Relaxed structures: TiCu2

In TiCu2, a fraction x of the Cu atoms was replaced by Ag. Every composition used one cell of 6 atoms with 4 of these sites, and the atoms and the lattice relaxed.

TiCu2 (P6/mmm), relaxed in optB88-vdW (VASP):
{"group": "P6/mmm", "cell": {"a": 4.258, "c": 2.543}, "sites": [["Cu", "2d", "1/3", "2/3", 0.5], ["Ti", "1a", 0, 0, 0]]}

TiCu2 (P6/mmm), relaxed in MS1 (VASP):
{"group": "P6/mmm", "cell": {"a": 4.199, "c": 2.541}, "sites": [["Cu", "2d", "1/3", "2/3", 0.5], ["Ti", "1a", 0, 0, 0]]}

TiCu2 (P6/mmm), relaxed in HISS (our DFT code):
{"group": "P6/mmm", "cell": {"a": 4.279, "c": 2.491}, "sites": [["Cu", "2d", "1/3", "2/3", 0.5], ["Ti", "1a", 0, 0, 0]]}

Ti2Cu3Ag (P-6m2), relaxed in PBEsol (our DFT code):
{"group": "P-6m2", "cell": {"a": 4.309, "c": 5.115}, "sites": [["Ag", "1a", 0, 0, 0], ["Cu", "1b", 0, 0, 0.5], ["Cu", "1c", "1/3", "2/3", 0], ["Cu", "1d", "1/3", "2/3", 0.5], ["Ti", "2i", "2/3", "1/3", 0.2593]]}

Ti2Cu3Ag (P-6m2), relaxed in optB88-vdW (VASP):
{"group": "P-6m2", "cell": {"a": 4.373, "c": 5.176}, "sites": [["Ag", "1a", 0, 0, 0], ["Cu", "1b", 0, 0, 0.5], ["Cu", "1c", "1/3", "2/3", 0], ["Cu", "1d", "1/3", "2/3", 0.5], ["Ti", "2i", "2/3", "1/3", 0.2602]]}

Ti2Cu3Ag (P-6m2), relaxed in MS1 (VASP):
{"group": "P-6m2", "cell": {"a": 4.318, "c": 5.174}, "sites": [["Ag", "1a", 0, 0, 0], ["Cu", "1b", 0, 0, 0.5], ["Cu", "1c", "1/3", "2/3", 0], ["Cu", "1d", "1/3", "2/3", 0.5], ["Ti", "2i", "2/3", "1/3", 0.2571]]}

Ti2Cu3Ag (P-6m2), relaxed in HSE06 (our DFT code):
{"group": "P-6m2", "cell": {"a": 4.392, "c": 5.111}, "sites": [["Ag", "1a", 0, 0, 0], ["Cu", "1b", 0, 0, 0.5], ["Cu", "1c", "1/3", "2/3", 0], ["Cu", "1d", "1/3", "2/3", 0.5], ["Ti", "2i", "2/3", "1/3", 0.2601]]}

Ti2Cu3Ag (P-6m2), relaxed in HISS (our DFT code):
{"group": "P-6m2", "cell": {"a": 4.4, "c": 5.076}, "sites": [["Ag", "1a", 0, 0, 0], ["Cu", "1b", 0, 0, 0.5], ["Cu", "1c", "1/3", "2/3", 0], ["Cu", "1d", "1/3", "2/3", 0.5], ["Ti", "2i", "2/3", "1/3", 0.2611]]}

TiCuAg (P63/mmc), relaxed in PBEsol (our DFT code):
{"group": "P6_3/mmc", "cell": {"a": 4.411, "c": 5.184}, "sites": [["Ag", "2c", "1/3", "2/3", 0.25], ["Cu", "2d", "1/3", "2/3", 0.75], ["Ti", "2a", 0, 0, 0]]}

TiCuAg (P63/mmc), relaxed in optB88-vdW (VASP):
{"group": "P6_3/mmc", "cell": {"a": 4.477, "c": 5.242}, "sites": [["Ag", "2c", "1/3", "2/3", 0.25], ["Cu", "2d", "1/3", "2/3", 0.75], ["Ti", "2a", 0, 0, 0]]}

TiCuAg (P63/mmc), relaxed in MS1 (VASP):
{"group": "P6_3/mmc", "cell": {"a": 4.422, "c": 5.231}, "sites": [["Ag", "2c", "1/3", "2/3", 0.25], ["Cu", "2d", "1/3", "2/3", 0.75], ["Ti", "2a", 0, 0, 0]]}

TiCuAg (P63/mmc), relaxed in HSE06 (our DFT code):
{"group": "P6_3/mmc", "cell": {"a": 4.497, "c": 5.18}, "sites": [["Ag", "2c", "1/3", "2/3", 0.25], ["Cu", "2d", "1/3", "2/3", 0.75], ["Ti", "2a", 0, 0, 0]]}

TiCuAg (P63/mmc), relaxed in HISS (our DFT code):
{"group": "P6_3/mmc", "cell": {"a": 4.505, "c": 5.151}, "sites": [["Ag", "2c", "1/3", "2/3", 0.25], ["Cu", "2d", "1/3", "2/3", 0.75], ["Ti", "2a", 0, 0, 0]]}

Ti2CuAg3 (P-6m2), relaxed in PBEsol (our DFT code):
{"group": "P-6m2", "cell": {"a": 4.516, "c": 5.291}, "sites": [["Ag", "1c", "1/3", "2/3", 0], ["Ag", "1d", "1/3", "2/3", 0.5], ["Ag", "1e", "2/3", "1/3", 0], ["Cu", "1f", "2/3", "1/3", 0.5], ["Ti", "2g", 0, 0, 0.2586]]}

Ti2CuAg3 (P-6m2), relaxed in optB88-vdW (VASP):
{"group": "P-6m2", "cell": {"a": 4.583, "c": 5.352}, "sites": [["Ag", "1c", "1/3", "2/3", 0], ["Ag", "1d", "1/3", "2/3", 0.5], ["Ag", "1e", "2/3", "1/3", 0], ["Cu", "1f", "2/3", "1/3", 0.5], ["Ti", "2g", 0, 0, 0.2605]]}

Ti2CuAg3 (P-6m2), relaxed in MS1 (VASP):
{"group": "P-6m2", "cell": {"a": 4.534, "c": 5.338}, "sites": [["Ag", "1c", "1/3", "2/3", 0], ["Ag", "1d", "1/3", "2/3", 0.5], ["Ag", "1e", "2/3", "1/3", 0], ["Cu", "1f", "2/3", "1/3", 0.5], ["Ti", "2g", 0, 0, 0.256]]}

Ti2CuAg3 (P-6m2), relaxed in HSE06 (our DFT code):
{"group": "P-6m2", "cell": {"a": 4.602, "c": 5.293}, "sites": [["Ag", "1c", "1/3", "2/3", 0], ["Ag", "1d", "1/3", "2/3", 0.5], ["Ag", "1e", "2/3", "1/3", 0], ["Cu", "1f", "2/3", "1/3", 0.5], ["Ti", "2g", 0, 0, 0.2605]]}

Ti2CuAg3 (P-6m2), relaxed in HISS (our DFT code):
{"group": "P-6m2", "cell": {"a": 4.611, "c": 5.265}, "sites": [["Ag", "1c", "1/3", "2/3", 0], ["Ag", "1d", "1/3", "2/3", 0.5], ["Ag", "1e", "2/3", "1/3", 0], ["Cu", "1f", "2/3", "1/3", 0.5], ["Ti", "2g", 0, 0, 0.2627]]}

TiAg2 (P6/mmm), relaxed in optB88-vdW (VASP):
{"group": "P6/mmm", "cell": {"a": 4.677, "c": 2.716}, "sites": [["Ag", "2d", "1/3", "2/3", 0.5], ["Ti", "1a", 0, 0, 0]]}

TiAg2 (P6/mmm), relaxed in MS1 (VASP):
{"group": "P6/mmm", "cell": {"a": 4.632, "c": 2.71}, "sites": [["Ag", "2d", "1/3", "2/3", 0.5], ["Ti", "1a", 0, 0, 0]]}

TiAg2 (P6/mmm), relaxed in HISS (our DFT code):
{"group": "P6/mmm", "cell": {"a": 4.703, "c": 2.679}, "sites": [["Ag", "2d", "1/3", "2/3", 0.5], ["Ti", "1a", 0, 0, 0]]}
